Relaxed structures: Ge2As2Te5

In Ge2As2Te5, one Ge atom in 8 was replaced by Al or P. All runs used one cell of 36 atoms, in which the atoms and the lattice relaxed.

P substituting for Ge in Ge2As2Te5 (P-3m1), 1 in 8, relaxed in rev-vdW-DF2 (VASP):
{"group": "P3m1", "cell": {"a": 8.284, "c": 16.554}, "sites": [["As", "1b", "1/3", "2/3", 0.1773], ["As", "1b", "1/3", "2/3", 0.8152], ["As", "3d", 0.3316, 0.1658, 0.1782], ["As", "3d", 0.3342, 0.1671, 0.8241], ["Ge", "1c", "2/3", "1/3", 0.3881], ["Ge", "3d", 0.0031, 0.5015, 0.6108], ["Ge", "3d", 0.1666, 0.3332, 0.3955], ["P", "1a", 0, 0, 0.5954], ["Te", "1a", 0, 0, 0.2904], ["Te", "1a", 0, 0, 0.9195], ["Te", "1b", "1/3", "2/3", 0.5003], ["Te", "1c", "2/3", "1/3", 0.0833], ["Te", "1c", "2/3", "1/3", 0.7112], ["Te", "3d", 0.0014, 0.5007, 0.9156], ["Te", "3d", 0.163, 0.326, 0.7084], ["Te", "3d", 0.1658, 0.3316, 0.084], ["Te", "3d", 0.3257, 0.1628, 0.5042], ["Te", "3d", 0.5005, 0.001, 0.2919]]}
